Relaxed structures: CdHgS2

Films of CdHgS2 with (010) faces were cut to different thicknesses. Each has the bulk's composition, and bare surfaces. Indices refer to the conventional cell of the ordered crystal (Pmc21). On the hexagonal axes of the simpler crystal in which Cd and Hg aren't told apart, (010) is of the type {10-10}. The in-plane lattice was held at the bulk's, and all atoms relaxed.

CdHgS2 (Pmc21), relaxed in r2SCAN+rVV10:
{"group": "Pmc2_1", "cell": {"a": 4.16, "b": 7.185, "c": 6.777}, "sites": [["Cd", "2b", 0.5, 0.1679, 0.9998], ["Hg", "2a", 0, 0.3324, 0.499], ["S", "2a", 0, 0.3319, 0.1216], ["S", "2b", 0.5, 0.1642, 0.6256]]}

The (010) surface of CdHgS2 (Pmc21), 7.2 Å film, relaxed in HSE06:
8
Lattice="6.8081 0 0 0 4.1831 0 0 0 17.7589" pbc="T T F"
S 4.279 0 6.252
Hg 6.531 0 7.117
Cd 3.523 2.092 7.424
S 0.958 2.092 7.821
S 4.362 2.092 9.937
Cd 0.119 2.092 10.335
Hg 3.127 0 10.642
S 0.875 0 11.507

The (010) surface of CdHgS2 (Pmc21), 7.2 Å film, relaxed in PBEsol:
8
Lattice="6.7483 0 0 0 4.1439 0 0 0 17.7589" pbc="T T F"
S 4.228 0 6.258
Hg 6.457 0 7.164
Cd 3.508 2.072 7.452
S 0.964 2.072 7.837
S 4.338 2.072 9.922
Cd 0.134 2.072 10.307
Hg 3.083 0 10.595
S 0.854 0 11.501

The (010) surface of CdHgS2 (Pmc21), 7.2 Å film, relaxed in r2SCAN:
8
Lattice="6.8086 0 0 0 4.1825 0 0 0 17.7589" pbc="T T F"
S 4.271 0 6.241
Hg 6.513 0 7.147
Cd 3.535 2.091 7.431
S 0.973 2.091 7.832
S 4.377 2.091 9.926
Cd 0.131 2.091 10.328
Hg 3.109 0 10.612
S 0.867 0 11.517

The (010) surface of CdHgS2 (Pmc21), 7.2 Å film, relaxed in r2SCAN+rVV10:
8
Lattice="6.7774 0 0 0 4.1603 0 0 0 17.7589" pbc="T T F"
S 4.252 0 6.229
Hg 6.475 0 7.169
Cd 3.522 2.08 7.428
S 0.973 2.08 7.849
S 4.362 2.08 9.91
Cd 0.133 2.08 10.33
Hg 3.087 0 10.59
S 0.863 0 11.53

The (010) surface of CdHgS2 (Pmc21), 14.3 Å film, relaxed in HSE06:
16
Lattice="6.8081 0 0 0 4.1831 0 0 0 24.918" pbc="T T F"
S 4.172 0 6.259
Hg 6.448 0 7.027
Cd 3.475 2.092 7.483
S 0.893 2.092 7.705
S 4.318 2.092 9.955
Cd 0.066 2.092 10.153
Hg 3.49 0 11.163
S 0.912 0 11.308
S 4.316 0 13.61
Hg 0.086 0 13.755
Cd 3.47 2.092 14.765
S 0.914 2.092 14.963
S 4.297 2.092 17.213
Cd 0.071 2.092 17.435
Hg 3.044 0 17.891
S 0.767 0 18.659

The (010) surface of CdHgS2 (Pmc21), 14.3 Å film, relaxed in PBEsol:
16
Lattice="6.7483 0 0 0 4.1439 0 0 0 24.918" pbc="T T F"
S 4.125 0 6.3
Hg 6.378 0 7.12
Cd 3.459 2.072 7.536
S 0.903 2.072 7.759
S 4.285 2.072 9.972
Cd 0.066 2.072 10.173
Hg 3.45 0 11.168
S 0.898 0 11.323
S 4.272 0 13.595
Hg 0.076 0 13.75
Cd 3.44 2.072 14.745
S 0.911 2.072 14.946
S 4.277 2.072 17.159
Cd 0.085 2.072 17.382
Hg 3.004 0 17.798
S 0.751 0 18.618

The (010) surface of CdHgS2 (Pmc21), 14.3 Å film, relaxed in r2SCAN:
16
Lattice="6.8086 0 0 0 4.1825 0 0 0 24.918" pbc="T T F"
S 4.163 0 6.249
Hg 6.429 0 7.067
Cd 3.481 2.091 7.483
S 0.906 2.091 7.721
S 4.33 2.091 9.942
Cd 0.073 2.091 10.162
Hg 3.484 0 11.145
S 0.909 0 11.318
S 4.314 0 13.6
Hg 0.08 0 13.773
Cd 3.478 2.091 14.756
S 0.926 2.091 14.976
S 4.31 2.091 17.197
Cd 0.076 2.091 17.435
Hg 3.025 0 17.851
S 0.759 0 18.669

The (010) surface of CdHgS2 (Pmc21), 14.3 Å film, relaxed in r2SCAN+rVV10:
16
Lattice="6.7774 0 0 0 4.1603 0 0 0 24.918" pbc="T T F"
S 4.142 0 6.256
Hg 6.39 0 7.111
Cd 3.466 2.08 7.498
S 0.905 2.08 7.757
S 4.315 2.08 9.942
Cd 0.076 2.08 10.186
Hg 3.465 0 11.136
S 0.908 0 11.339
S 4.297 0 13.579
Hg 0.076 0 13.782
Cd 3.464 2.08 14.732
S 0.926 2.08 14.976
S 4.294 2.08 17.161
Cd 0.077 2.08 17.42
Hg 3.001 0 17.807
S 0.754 0 18.662

The (010) surface of CdHgS2 (Pmc21), 21.5 Å film, relaxed in HSE06:
24
Lattice="6.8081 0 0 0 4.1831 0 0 0 32.0772" pbc="T T F"
S 4.14 0 6.232
Hg 6.422 0 6.982
Cd 3.451 2.092 7.461
S 0.867 2.092 7.655
S 4.292 2.092 9.933
Cd 0.04 2.092 10.101
S 0.892 0 11.249
Hg 3.479 0 11.157
S 4.281 0 13.604
Hg 0.038 0 13.672
Cd 3.455 2.092 14.797
S 0.9 2.092 14.872
S 4.304 2.092 17.206
Cd 0.051 2.092 17.28
Hg 3.442 0 18.405
S 0.877 0 18.474
S 4.296 0 20.828
Hg 0.074 0 20.92
Cd 3.444 2.092 21.977
S 0.888 2.092 22.144
S 4.271 2.092 24.422
Cd 0.047 2.092 24.617
Hg 3.018 0 25.095
S 0.736 0 25.845

The (010) surface of CdHgS2 (Pmc21), 21.5 Å film, relaxed in PBEsol:
24
Lattice="6.7483 0 0 0 4.1439 0 0 0 32.0772" pbc="T T F"
S 4.093 0 6.309
Hg 6.352 0 7.111
Cd 3.437 2.072 7.552
S 0.878 2.072 7.742
S 4.26 2.072 9.986
Cd 0.042 2.072 10.155
Hg 3.442 0 11.2
S 0.881 0 11.298
S 4.237 0 13.626
Hg 0.032 0 13.702
Cd 3.423 2.072 14.808
S 0.896 2.072 14.889
S 4.27 2.072 17.188
Cd 0.049 2.072 17.269
Hg 3.406 0 18.375
S 0.863 0 18.451
S 4.255 0 20.779
Hg 0.068 0 20.878
Cd 3.416 2.072 21.923
S 0.885 2.072 22.091
S 4.252 2.072 24.335
Cd 0.063 2.072 24.526
Hg 2.978 0 24.967
S 0.719 0 25.768

The (010) surface of CdHgS2 (Pmc21), 21.5 Å film, relaxed in r2SCAN:
24
Lattice="6.8086 0 0 0 4.1825 0 0 0 32.0772" pbc="T T F"
S 4.13 0 6.225
Hg 6.401 0 7.023
Cd 3.456 2.091 7.465
S 0.879 2.091 7.671
S 4.303 2.091 9.924
Cd 0.047 2.091 10.109
Hg 3.478 0 11.147
S 0.891 0 11.257
S 4.276 0 13.601
Hg 0.034 0 13.686
Cd 3.457 2.091 14.791
S 0.907 2.091 14.884
S 4.312 2.091 17.194
Cd 0.053 2.091 17.286
Hg 3.438 0 18.392
S 0.872 0 18.476
S 4.295 0 20.82
Hg 0.074 0 20.93
Cd 3.452 2.091 21.969
S 0.899 2.091 22.153
S 4.283 2.091 24.406
Cd 0.052 2.091 24.612
Hg 2.997 0 25.054
S 0.725 0 25.852

The (010) surface of CdHgS2 (Pmc21), 21.5 Å film, relaxed in r2SCAN+rVV10:
24
Lattice="6.7774 0 0 0 4.1603 0 0 0 32.0772" pbc="T T F"
S 4.105 0 6.253
Hg 6.36 0 7.085
Cd 3.44 2.08 7.501
S 0.876 2.08 7.723
S 4.287 2.08 9.946
Cd 0.05 2.08 10.149
Hg 3.459 0 11.161
S 0.89 0 11.295
S 4.259 0 13.603
Hg 0.032 0 13.712
Cd 3.445 2.08 14.788
S 0.909 2.08 14.898
S 4.297 2.08 17.179
Cd 0.056 2.08 17.289
Hg 3.42 0 18.365
S 0.871 0 18.474
S 4.279 0 20.782
Hg 0.07 0 20.916
Cd 3.438 2.08 21.928
S 0.898 2.08 22.131
S 4.265 2.08 24.354
Cd 0.051 2.08 24.576
Hg 2.972 0 24.992
S 0.717 0 25.824
